Relaxed structures: FeCo2Ga4

One point defect at a time was put into FeCo2Ga4: Co-on-Fe antisite; Co vacancy; Fe-on-Ga antisite. The perfect cell has 28 atoms. Its lattice was held, and the atoms relaxed.

FeCo2Ga4 (I4/mmm), spin-polarized, relaxed in PBEsol:
{"group": "I4/mmm", "cell": {"a": 5.601, "c": 5.71}, "sites": [["Co", "4c", 0, 0.5, 0], ["Fe", "2a", 0, 0, 0], ["Ga", "8f", 0.25, 0.25, 0.25]]}

A neutral Co-on-Fe antisite in FeCo2Ga4 (I4/mmm), 28-atom cell, spin-polarized, relaxed in r2SCAN (doubtful):
{"group": "I4/mmm", "cell": {"a": 8.027, "c": 11.536}, "sites": [["Co", "2a", 0, 0, 0], ["Co", "8f", 0.25, 0.25, 0.25], ["Co", "8h", 0.2481, 0.2481, 0], ["Fe", "2b", 0, 0, 0.5], ["Fe", "4d", 0, 0.5, 0.25], ["Ga", "16n", 0, 0.2497, 0.125], ["Ga", "16n", 0, 0.2498, 0.3753]]}

A neutral Co-on-Fe antisite in FeCo2Ga4 (I4/mmm), 28-atom cell, spin-polarized, relaxed in PBEsol:
{"group": "I4/mmm", "cell": {"a": 7.922, "c": 11.42}, "sites": [["Co", "2a", 0, 0, 0], ["Co", "8f", 0.25, 0.25, 0.25], ["Co", "8h", 0.2486, 0.2486, 0], ["Fe", "2b", 0, 0, 0.5], ["Fe", "4d", 0, 0.5, 0.25], ["Ga", "16n", 0, 0.2496, 0.3751], ["Ga", "16n", 0, 0.2508, 0.1252]]}

A neutral Co vacancy in FeCo2Ga4 (I4/mmm), 28-atom cell, spin-polarized, relaxed in r2SCAN (doubtful):
{"group": "Fmmm", "cell": {"a": 11.352, "b": 11.352, "c": 11.536}, "sites": [["Co", "4a", 0, 0, 0], ["Co", "8e", 0.25, 0.25, 0], ["Co", "8f", 0.25, 0.25, 0.25], ["Co", "8i", 0, 0, 0.2491], ["Fe", "8c", 0, 0.25, 0.25], ["Fe", "8g", 0.248, 0, 0], ["Ga", "32p", 0.1243, 0.1265, 0.1243], ["Ga", "32p", 0.1254, 0.1214, 0.3748]]}

A neutral Co vacancy in FeCo2Ga4 (I4/mmm), 28-atom cell, spin-polarized, relaxed in PBEsol:
{"group": "Fmmm", "cell": {"a": 11.203, "b": 11.203, "c": 11.42}, "sites": [["Co", "4a", 0, 0, 0], ["Co", "8e", 0.25, 0.25, 0], ["Co", "8f", 0.25, 0.25, 0.25], ["Co", "8i", 0, 0, 0.2453], ["Fe", "8c", 0, 0.25, 0.25], ["Fe", "8g", 0.248, 0, 0], ["Ga", "32p", 0.1243, 0.1204, 0.3752], ["Ga", "32p", 0.1244, 0.1268, 0.1241]]}

A neutral Fe-on-Ga antisite in FeCo2Ga4 (I4/mmm), 28-atom cell, spin-polarized, relaxed in r2SCAN (doubtful):
{"group": "C2/m", "cell": {"a": 14.054, "b": 8.027, "c": 8.027, "beta": 124.83}, "sites": [["Co", "8j", 0.1241, 0.2491, 0.1233], ["Co", "8j", 0.1268, 0.2483, 0.6267], ["Fe", "2d", 0, 0.5, 0.5], ["Fe", "4i", 0.1243, 0, 0.3744], ["Fe", "4i", 0.1254, 0.5, 0.8746], ["Ga", "2a", 0, 0, 0], ["Ga", "2b", 0, 0.5, 0], ["Ga", "2c", 0, 0, 0.5], ["Ga", "4e", 0.25, 0.25, 0], ["Ga", "4f", 0.25, 0.25, 0.5], ["Ga", "4i", 0.2451, 0.5, 0.7401], ["Ga", "4i", 0.2494, 0.5, 0.2498], ["Ga", "8j", 0.0027, 0.2572, 0.2574]]}

A neutral Fe-on-Ga antisite in FeCo2Ga4 (I4/mmm), 28-atom cell, spin-polarized, relaxed in PBEsol:
{"group": "C2/m", "cell": {"a": 13.899, "b": 7.922, "c": 7.922, "beta": 124.75}, "sites": [["Co", "8j", 0.1243, 0.249, 0.1232], ["Co", "8j", 0.1249, 0.2504, 0.6259], ["Fe", "2d", 0, 0.5, 0.5], ["Fe", "4i", 0.1242, 0, 0.3737], ["Fe", "4i", 0.1258, 0.5, 0.876], ["Ga", "2a", 0, 0, 0], ["Ga", "2b", 0, 0.5, 0], ["Ga", "2c", 0, 0, 0.5], ["Ga", "4e", 0.25, 0.25, 0], ["Ga", "4f", 0.25, 0.25, 0.5], ["Ga", "4i", 0.2446, 0.5, 0.739], ["Ga", "4i", 0.2496, 0.5, 0.2511], ["Ga", "8j", 0.0031, 0.2587, 0.2563]]}
